Relaxed structures: Sc2GeO5

One point defect at a time was put into Sc2GeO5: O vacancy (site 5 of 8); O vacancy (site 7 of 8); Sc vacancy (site 3 of 3). The perfect cell has 48 atoms. Its lattice was held, and the atoms relaxed.

Sc2GeO5 (C2/c), relaxed in HSE06:
{"group": "C2/c", "cell": {"a": 10.911, "b": 10.481, "c": 10.652, "beta": 93.52}, "sites": [["Ge", "4e", 0, 0.3568, 0.25], ["Ge", "8f", 0.1675, 0.1062, 0.0437], ["O", "4e", 0, 0.263, 0.75], ["O", "8f", 0.0126, 0.4521, 0.1149], ["O", "8f", 0.032, 0.1933, 0.0463], ["O", "8f", 0.1365, 0.2701, 0.281], ["O", "8f", 0.1542, 0.0444, 0.6128], ["O", "8f", 0.1663, 0.2971, 0.5752], ["O", "8f", 0.1758, 0.0464, 0.8882], ["O", "8f", 0.1972, 0.3223, 0.8962], ["Sc", "8f", 0.0112, 0.3592, 0.9299], ["Sc", "8f", 0.1548, 0.1492, 0.4385], ["Sc", "8f", 0.1767, 0.1846, 0.7453]]}

Sc2GeO5 (C2/c), relaxed in r2SCAN+rVV10:
{"group": "C2/c", "cell": {"a": 10.895, "b": 10.468, "c": 10.622, "beta": 93.41}, "sites": [["Ge", "4e", 0, 0.3556, 0.25], ["Ge", "8f", 0.1672, 0.1066, 0.0442], ["O", "4e", 0, 0.2632, 0.75], ["O", "8f", 0.013, 0.4516, 0.1149], ["O", "8f", 0.0316, 0.1938, 0.047], ["O", "8f", 0.1368, 0.2688, 0.28], ["O", "8f", 0.153, 0.0441, 0.6139], ["O", "8f", 0.1663, 0.2978, 0.5748], ["O", "8f", 0.1763, 0.0465, 0.888], ["O", "8f", 0.1969, 0.3223, 0.8963], ["Sc", "8f", 0.0112, 0.3597, 0.9299], ["Sc", "8f", 0.1549, 0.1484, 0.438], ["Sc", "8f", 0.1766, 0.1849, 0.7454]]}

A neutral O vacancy (site 5 of 8) in Sc2GeO5 (C2/c), 48-atom cell, relaxed in HSE06:
47
Lattice="5.4555 -5.2403 -0.0007 5.4555 5.2403 -0.0007 -0.6518 0 10.6316" pbc="T T T"
O 5.729 -3.212 0.469
Ge 1.77 1.145 0.46
Sc 9.147 1.558 0.633
Sc 5.264 1.448 0.714
O 7.198 2.14 0.783
O 3.22 1.877 1.083
O 1.608 -0.451 1.2
O 5.48 -0.523 1.217
O 8.896 -0.475 1.188
O 3.801 -2.428 2.315
Sc 7.2 3.286 2.623
Ge 5.274 -1.522 2.656
O 5.287 2.475 2.657
Sc 3.369 3.295 2.717
O 6.751 -2.427 2.971
O 1.685 -0.49 4.124
O 5.057 -0.519 4.088
O 8.996 -0.477 4.106
O 7.349 1.852 4.222
O 3.363 2.122 4.519
Sc 5.292 1.448 4.613
Sc 1.398 1.576 4.667
O 4.802 -3.203 4.826
Ge 8.796 1.096 4.835
Ge 1.489 -1.104 5.775
O 5.473 3.217 5.825
Sc 8.873 -1.594 5.998
O 6.899 -2.122 6.116
Sc 4.973 -1.44 6.078
O 2.882 -1.88 6.482
O 1.289 0.47 6.51
O 5.183 0.508 6.535
O 8.617 0.467 6.493
O 3.528 2.404 7.646
Sc 1.532 1.93 7.921
Sc 3.167 -3.351 7.993
O 4.992 -2.512 7.973
Ge 5.19 1.642 8.01
O 1.311 0.486 9.449
O 4.737 0.505 9.423
O 8.619 0.451 9.418
O 6.997 -1.87 9.541
O 2.947 -2.155 9.73
Sc 4.936 -1.442 9.855
Sc 1.035 -1.518 10.044
Ge 8.432 -1.12 10.174
O 4.481 3.246 10.159

A neutral O vacancy (site 5 of 8) in Sc2GeO5 (C2/c), 48-atom cell, relaxed in PBEsol:
47
Lattice="5.4535 -5.2254 0.0122 5.4535 5.2254 0.0122 -0.6264 0 10.5997" pbc="T T T"
O 5.707 -3.191 0.498
Ge 1.772 1.166 0.457
Sc 9.137 1.544 0.649
Sc 5.27 1.438 0.724
O 7.196 2.137 0.797
O 3.241 1.896 1.075
O 5.475 -0.528 1.22
O 8.895 -0.47 1.219
O 1.618 -0.444 1.206
O 3.786 -2.448 2.329
Sc 7.197 3.274 2.625
Ge 5.277 -1.546 2.662
O 5.291 2.461 2.663
Sc 3.382 3.283 2.722
O 6.775 -2.444 2.966
O 1.696 -0.479 4.098
O 5.066 -0.521 4.096
O 9.005 -0.472 4.106
O 7.34 1.872 4.238
O 3.374 2.118 4.519
Sc 5.296 1.439 4.613
Sc 1.415 1.566 4.659
O 4.829 -3.177 4.808
Ge 8.804 1.112 4.841
Ge 1.505 -1.117 5.753
O 5.47 3.196 5.84
Sc 8.877 -1.581 6.002
O 6.909 -2.115 6.112
Sc 4.989 -1.432 6.073
O 2.91 -1.89 6.47
O 1.305 0.466 6.501
O 5.194 0.51 6.521
O 8.625 0.462 6.504
O 3.531 2.419 7.644
Sc 1.547 1.928 7.894
Sc 3.196 -3.34 7.982
O 5.012 -2.503 7.962
Ge 5.219 1.667 7.998
O 8.633 0.442 9.403
O 1.332 0.482 9.41
O 4.762 0.508 9.416
O 6.996 -1.888 9.542
O 2.969 -2.15 9.709
Sc 4.947 -1.434 9.84
Sc 1.065 -1.502 10.019
O 4.524 3.227 10.127
Ge 8.45 -1.14 10.169

A neutral O vacancy (site 5 of 8) in Sc2GeO5 (C2/c), 48-atom cell, relaxed in r2SCAN:
47
Lattice="5.4591 -5.2457 0.0014 5.4591 5.2457 0.0014 -0.6481 0 10.6345" pbc="T T T"
O 5.73 -3.214 0.475
Ge 1.768 1.146 0.463
Sc 9.152 1.556 0.64
Sc 5.265 1.446 0.717
O 7.201 2.138 0.784
O 3.222 1.877 1.086
O 1.603 -0.451 1.206
O 5.484 -0.527 1.219
O 8.897 -0.476 1.193
O 3.802 -2.437 2.323
Sc 7.205 3.287 2.627
Ge 5.277 -1.528 2.659
O 5.291 2.475 2.66
Sc 3.372 3.296 2.718
O 6.758 -2.434 2.97
O 1.693 -0.488 4.121
O 5.059 -0.521 4.092
O 9.012 -0.475 4.103
O 7.355 1.853 4.225
O 3.367 2.121 4.525
Sc 5.299 1.447 4.617
Sc 1.4 1.576 4.667
O 4.808 -3.203 4.827
Ge 8.806 1.098 4.836
Ge 1.493 -1.103 5.776
O 5.48 3.221 5.828
Sc 8.883 -1.592 6.006
O 6.906 -2.119 6.119
Sc 4.977 -1.439 6.084
O 2.886 -1.879 6.486
O 1.287 0.469 6.519
O 5.192 0.512 6.542
O 8.621 0.468 6.497
O 3.539 2.411 7.655
Sc 1.538 1.934 7.925
Sc 3.171 -3.353 7.995
O 4.999 -2.517 7.977
Ge 5.207 1.65 8.017
O 8.635 0.449 9.418
O 4.74 0.508 9.424
O 7.003 -1.87 9.545
O 1.318 0.488 9.45
O 2.952 -2.154 9.736
Sc 4.941 -1.441 9.859
Sc 1.038 -1.517 10.042
Ge 8.441 -1.123 10.178
O 4.487 3.247 10.164

A neutral O vacancy (site 5 of 8) in Sc2GeO5 (C2/c), 48-atom cell, relaxed in r2SCAN+rVV10:
47
Lattice="5.4475 -5.2339 0.0045 5.4475 5.2339 0.0045 -0.6406 0 10.6026" pbc="T T T"
O 5.715 -3.204 0.48
Ge 1.763 1.145 0.464
Sc 9.132 1.548 0.645
Sc 5.254 1.44 0.719
O 7.187 2.129 0.784
O 3.218 1.874 1.082
O 5.472 -0.529 1.218
O 8.873 -0.476 1.197
O 1.594 -0.45 1.205
O 3.793 -2.44 2.324
Sc 7.19 3.279 2.621
Ge 5.266 -1.531 2.656
O 5.281 2.467 2.655
Sc 3.367 3.287 2.712
O 6.748 -2.434 2.96
O 1.696 -0.484 4.106
O 5.048 -0.521 4.084
O 9.007 -0.472 4.092
O 7.34 1.85 4.217
O 3.363 2.114 4.516
Sc 5.291 1.443 4.605
Sc 1.401 1.571 4.652
O 4.804 -3.19 4.813
Ge 8.793 1.099 4.823
Ge 1.494 -1.101 5.759
O 5.471 3.211 5.817
Sc 8.869 -1.583 5.996
O 6.897 -2.11 6.105
Sc 4.971 -1.433 6.072
O 2.887 -1.873 6.468
O 1.28 0.469 6.502
O 5.19 0.516 6.53
O 8.602 0.468 6.483
O 3.539 2.412 7.641
Sc 1.539 1.931 7.902
Sc 3.163 -3.345 7.974
O 4.992 -2.513 7.956
Ge 5.207 1.654 7.999
O 8.627 0.444 9.392
O 1.322 0.486 9.42
O 4.735 0.51 9.397
O 6.989 -1.868 9.522
O 2.951 -2.147 9.71
Sc 4.933 -1.437 9.832
Sc 1.041 -1.514 10.007
O 4.485 3.236 10.136
Ge 8.428 -1.125 10.152

A neutral O vacancy (site 7 of 8) in Sc2GeO5 (C2/c), 48-atom cell, relaxed in HSE06:
{"group": "C2", "cell": {"a": 10.911, "b": 10.481, "c": 10.652, "beta": 93.52}, "sites": [["Ge", "2a", 0, 0.357, 0], ["Ge", "2b", 0, 0.6434, 0.5], ["Ge", "4c", 0.1671, 0.8939, 0.294], ["Ge", "4c", 0.1693, 0.1077, 0.7942], ["O", "2b", 0, 0.2621, 0.5], ["O", "4c", 0.0126, 0.4508, 0.8642], ["O", "4c", 0.0128, 0.5466, 0.3661], ["O", "4c", 0.032, 0.8065, 0.2982], ["O", "4c", 0.0322, 0.1925, 0.7956], ["O", "4c", 0.1356, 0.2687, 0.0305], ["O", "4c", 0.1365, 0.7297, 0.5319], ["O", "4c", 0.1547, 0.0444, 0.3632], ["O", "4c", 0.1561, 0.957, 0.8629], ["O", "4c", 0.1645, 0.704, 0.8282], ["O", "4c", 0.1669, 0.2966, 0.3245], ["O", "4c", 0.176, 0.9544, 0.139], ["O", "4c", 0.1779, 0.0469, 0.6388], ["O", "4c", 0.1946, 0.6788, 0.1441], ["O", "4c", 0.1977, 0.3213, 0.6469], ["Sc", "4c", 0.0112, 0.3579, 0.6796], ["Sc", "4c", 0.0116, 0.639, 0.1833], ["Sc", "4c", 0.1547, 0.8517, 0.6894], ["Sc", "4c", 0.1555, 0.1494, 0.1879], ["Sc", "4c", 0.1773, 0.1843, 0.4952], ["Sc", "4c", 0.1795, 0.8185, 0.9958]]}

A neutral O vacancy (site 7 of 8) in Sc2GeO5 (C2/c), 48-atom cell, relaxed in PBEsol:
{"group": "C2", "cell": {"a": 10.907, "b": 10.451, "c": 10.618, "beta": 93.25}, "sites": [["Ge", "2a", 0, 0.3548, 0], ["Ge", "2b", 0, 0.6461, 0.5], ["Ge", "4c", 0.1669, 0.8919, 0.2939], ["Ge", "4c", 0.1697, 0.1103, 0.7939], ["O", "2b", 0, 0.2625, 0.5], ["O", "4c", 0.0123, 0.5467, 0.3656], ["O", "4c", 0.0124, 0.4505, 0.8634], ["O", "4c", 0.0304, 0.1937, 0.7967], ["O", "4c", 0.0305, 0.8048, 0.3004], ["O", "4c", 0.1369, 0.2662, 0.0292], ["O", "4c", 0.1383, 0.732, 0.5311], ["O", "4c", 0.155, 0.0439, 0.3641], ["O", "4c", 0.1557, 0.9578, 0.8635], ["O", "4c", 0.1641, 0.7043, 0.8286], ["O", "4c", 0.1669, 0.2966, 0.3243], ["O", "4c", 0.1756, 0.9549, 0.1379], ["O", "4c", 0.1783, 0.0465, 0.6376], ["O", "4c", 0.1921, 0.6802, 0.1433], ["O", "4c", 0.1964, 0.3185, 0.6486], ["Sc", "4c", 0.0106, 0.358, 0.6794], ["Sc", "4c", 0.011, 0.6383, 0.184], ["Sc", "4c", 0.1553, 0.8527, 0.6897], ["Sc", "4c", 0.1564, 0.1488, 0.188], ["Sc", "4c", 0.1768, 0.1844, 0.4948], ["Sc", "4c", 0.1798, 0.8192, 0.9952]]}

A neutral O vacancy (site 7 of 8) in Sc2GeO5 (C2/c), 48-atom cell, relaxed in r2SCAN:
{"group": "C2", "cell": {"a": 10.918, "b": 10.491, "c": 10.654, "beta": 93.47}, "sites": [["Ge", "2a", 0, 0.3564, 0], ["Ge", "2b", 0, 0.644, 0.5], ["Ge", "4c", 0.1669, 0.894, 0.2945], ["Ge", "4c", 0.1693, 0.108, 0.7945], ["O", "2b", 0, 0.2621, 0.5], ["O", "4c", 0.0128, 0.4505, 0.8642], ["O", "4c", 0.0128, 0.5467, 0.3663], ["O", "4c", 0.032, 0.8063, 0.2986], ["O", "4c", 0.0321, 0.1927, 0.7957], ["O", "4c", 0.1355, 0.2677, 0.0299], ["O", "4c", 0.1366, 0.7303, 0.5315], ["O", "4c", 0.1542, 0.0443, 0.3641], ["O", "4c", 0.1552, 0.9573, 0.8635], ["O", "4c", 0.1642, 0.7038, 0.8282], ["O", "4c", 0.1669, 0.2971, 0.3242], ["O", "4c", 0.1761, 0.9544, 0.1391], ["O", "4c", 0.1784, 0.047, 0.6388], ["O", "4c", 0.1942, 0.6784, 0.1435], ["O", "4c", 0.1976, 0.3214, 0.6471], ["Sc", "4c", 0.0112, 0.3581, 0.6796], ["Sc", "4c", 0.0117, 0.6386, 0.1837], ["Sc", "4c", 0.1546, 0.8522, 0.6892], ["Sc", "4c", 0.1557, 0.1491, 0.1877], ["Sc", "4c", 0.1773, 0.1845, 0.4954], ["Sc", "4c", 0.1796, 0.8185, 0.9959]]}

A neutral O vacancy (site 7 of 8) in Sc2GeO5 (C2/c), 48-atom cell, relaxed in r2SCAN+rVV10:
{"group": "C2", "cell": {"a": 10.895, "b": 10.468, "c": 10.622, "beta": 93.41}, "sites": [["Ge", "2a", 0, 0.3556, 0], ["Ge", "2b", 0, 0.6447, 0.5], ["Ge", "4c", 0.1668, 0.8936, 0.2947], ["Ge", "4c", 0.1692, 0.1083, 0.7948], ["O", "2b", 0, 0.2622, 0.5], ["O", "4c", 0.0129, 0.4502, 0.8642], ["O", "4c", 0.0131, 0.5469, 0.3663], ["O", "4c", 0.0317, 0.8059, 0.299], ["O", "4c", 0.0317, 0.1929, 0.796], ["O", "4c", 0.1359, 0.267, 0.0293], ["O", "4c", 0.1369, 0.7311, 0.531], ["O", "4c", 0.1536, 0.044, 0.3645], ["O", "4c", 0.1547, 0.9575, 0.8639], ["O", "4c", 0.1643, 0.7035, 0.8281], ["O", "4c", 0.167, 0.2973, 0.3241], ["O", "4c", 0.1764, 0.9543, 0.1389], ["O", "4c", 0.1788, 0.0471, 0.6387], ["O", "4c", 0.194, 0.6786, 0.1436], ["O", "4c", 0.1973, 0.3212, 0.6472], ["Sc", "4c", 0.0111, 0.3584, 0.6796], ["Sc", "4c", 0.0116, 0.6384, 0.1834], ["Sc", "4c", 0.1547, 0.8526, 0.6889], ["Sc", "4c", 0.1558, 0.1488, 0.1875], ["Sc", "4c", 0.1772, 0.1847, 0.4954], ["Sc", "4c", 0.1792, 0.8183, 0.9959]]}

A neutral Sc vacancy (site 3 of 3) in Sc2GeO5 (C2/c), 48-atom cell, spin-polarized, relaxed in HSE06:
47
Lattice="5.4555 -5.2403 -0.0007 5.4555 5.2403 -0.0007 -0.6518 0 10.6316" pbc="T T T"
O 5.765 -3.225 0.499
Ge 1.798 1.123 0.476
Sc 3.714 -3.594 0.668
Sc 5.29 1.512 0.751
O 7.206 2.128 0.794
O 3.207 1.999 1.041
O 1.649 -0.431 1.22
O 8.855 -0.439 1.221
O 5.53 -0.468 1.275
O 3.818 -2.42 2.377
O 5.231 2.544 2.642
Sc 7.187 3.326 2.57
Ge 5.293 -1.516 2.665
Sc 8.782 -1.86 2.768
O 6.764 -2.418 3.003
O 1.618 -0.512 4.114
O 5.055 -0.518 4.095
O 7.272 1.817 4.072
O 8.873 -0.358 4.29
Sc 5.29 1.463 4.531
O 3.35 2.126 4.496
Sc 1.403 1.485 4.658
O 4.881 -3.284 4.831
Ge 8.703 1.376 4.963
O 5.446 3.176 5.749
Ge 1.511 -1.224 5.758
O 2.987 -2.129 6.026
Sc 4.989 -1.472 5.988
Sc 3.414 3.568 5.985
O 6.888 -2.22 6.15
O 8.459 0.326 6.386
O 1.456 0.337 6.549
O 5.18 0.49 6.526
O 3.5 2.349 7.666
Sc 1.55 1.841 7.922
O 5.074 -2.282 7.996
Ge 5.038 1.509 7.971
O 6.344 2.586 8.245
O 8.755 0.358 9.389
O 4.786 0.543 9.434
O 6.994 -1.828 9.481
O 1.339 0.507 9.452
Sc 1.139 -1.581 9.887
O 3.068 -2.016 10.045
Sc 4.916 -1.423 9.976
O 4.492 3.256 10.212
Ge 8.41 -1.224 10.282

A neutral Sc vacancy (site 3 of 3) in Sc2GeO5 (C2/c), 48-atom cell, spin-polarized, relaxed in PBEsol:
47
Lattice="5.4535 -5.2254 0.0122 5.4535 5.2254 0.0122 -0.6264 0 10.5997" pbc="T T T"
O 5.75 -3.175 0.544
Ge 1.793 1.145 0.49
Sc 9.159 1.584 0.614
Sc 5.286 1.492 0.759
O 7.205 2.14 0.787
O 5.539 -0.476 1.248
O 1.59 -0.448 1.205
O 3.24 1.885 1.151
O 8.904 -0.456 1.267
O 3.8 -2.423 2.344
Ge 5.295 -1.534 2.647
Sc 7.2 3.292 2.576
O 5.26 2.51 2.652
Sc 3.349 3.336 2.739
O 6.783 -2.435 2.994
O 1.613 -0.521 4.105
O 5.064 -0.534 4.096
O 7.275 1.813 4.104
O 8.914 -0.363 4.268
Sc 5.293 1.423 4.519
O 3.37 2.119 4.496
Sc 1.416 1.481 4.646
O 4.897 -3.26 4.817
Ge 8.714 1.362 5.016
Ge 1.535 -1.213 5.767
O 5.454 3.149 5.82
Sc 3.402 3.576 5.976
O 6.907 -2.217 6.12
O 3.004 -2.136 6.056
Sc 5.004 -1.492 6.053
O 8.474 0.302 6.426
O 1.466 0.359 6.547
O 5.176 0.5 6.495
O 3.486 2.379 7.669
Sc 6.943 -3.341 7.937
Ge 5.023 1.52 7.938
O 5.134 -2.235 7.99
O 6.367 2.647 8.137
O 1.36 0.498 9.43
O 8.658 0.479 9.424
O 4.867 0.554 9.411
O 7.059 -1.936 9.594
Sc 1.112 -1.536 9.901
Sc 4.994 -1.434 9.879
O 3.078 -1.977 9.958
O 4.519 3.211 10.149
Ge 8.489 -1.092 10.189

A neutral Sc vacancy (site 3 of 3) in Sc2GeO5 (C2/c), 48-atom cell, spin-polarized, relaxed in r2SCAN:
47
Lattice="5.4591 -5.2457 0.0014 5.4591 5.2457 0.0014 -0.6481 0 10.6345" pbc="T T T"
O 5.773 -3.228 0.492
Ge 1.801 1.118 0.485
Sc 3.718 -3.6 0.665
Sc 5.291 1.508 0.752
O 7.213 2.127 0.787
O 3.213 1.975 1.067
O 1.633 -0.441 1.224
O 8.87 -0.436 1.223
O 5.544 -0.471 1.275
O 3.82 -2.423 2.375
O 5.237 2.544 2.644
Sc 7.193 3.321 2.578
Ge 5.296 -1.517 2.668
Sc 8.786 -1.873 2.762
O 6.763 -2.434 2.998
O 1.624 -0.519 4.122
O 5.054 -0.525 4.101
O 7.275 1.811 4.077
O 8.883 -0.359 4.276
Sc 5.292 1.457 4.537
O 3.349 2.125 4.501
Sc 1.4 1.481 4.659
O 4.88 -3.293 4.839
Ge 8.703 1.371 4.982
Ge 1.509 -1.226 5.773
O 5.446 3.177 5.76
O 2.981 -2.142 6.046
Sc 4.983 -1.48 6.013
Sc 3.415 3.578 5.99
O 6.89 -2.219 6.152
O 8.447 0.321 6.4
O 5.177 0.493 6.528
O 1.456 0.337 6.565
O 3.502 2.364 7.677
Sc 1.54 1.855 7.932
O 5.084 -2.276 8.002
Ge 5.041 1.517 7.971
O 6.366 2.584 8.24
O 8.792 0.397 9.397
O 4.79 0.552 9.437
O 7.022 -1.82 9.492
O 1.356 0.508 9.459
Sc 1.142 -1.578 9.884
O 3.081 -2.009 10.031
Sc 4.94 -1.421 9.958
O 4.504 3.261 10.204
Ge 8.443 -1.182 10.262

A neutral Sc vacancy (site 3 of 3) in Sc2GeO5 (C2/c), 48-atom cell, spin-polarized, relaxed in r2SCAN+rVV10:
47
Lattice="5.4475 -5.2339 0.0045 5.4475 5.2339 0.0045 -0.6406 0 10.6026" pbc="T T T"
O 5.761 -3.212 0.498
Ge 1.798 1.122 0.492
Sc 3.712 -3.595 0.658
Sc 5.281 1.506 0.752
O 7.199 2.124 0.784
O 3.212 1.983 1.058
O 1.632 -0.434 1.231
O 8.852 -0.43 1.221
O 5.535 -0.468 1.274
O 3.81 -2.426 2.371
O 5.227 2.54 2.639
Sc 7.182 3.31 2.578
Ge 5.286 -1.523 2.66
Sc 8.771 -1.862 2.762
O 6.754 -2.437 2.988
O 1.627 -0.526 4.118
O 5.039 -0.531 4.091
O 7.259 1.801 4.071
O 8.862 -0.36 4.272
Sc 5.279 1.448 4.523
O 3.342 2.116 4.49
Sc 1.4 1.469 4.645
O 4.872 -3.29 4.823
Ge 8.685 1.366 4.979
O 5.43 3.166 5.747
Ge 1.506 -1.232 5.771
O 2.977 -2.148 6.039
Sc 4.972 -1.48 6
Sc 3.408 3.571 5.978
O 6.875 -2.214 6.139
O 8.427 0.323 6.403
O 5.17 0.492 6.509
O 1.453 0.332 6.555
O 3.499 2.363 7.663
Ge 5.041 1.522 7.946
Sc 1.536 1.853 7.912
O 5.068 -2.279 7.981
O 6.37 2.588 8.202
O 8.786 0.398 9.358
O 1.36 0.509 9.435
O 4.793 0.558 9.411
O 7.01 -1.81 9.461
Sc 1.148 -1.568 9.853
Sc 4.94 -1.412 9.927
O 3.082 -2.001 9.993
Ge 8.433 -1.178 10.229
O 4.508 3.259 10.17
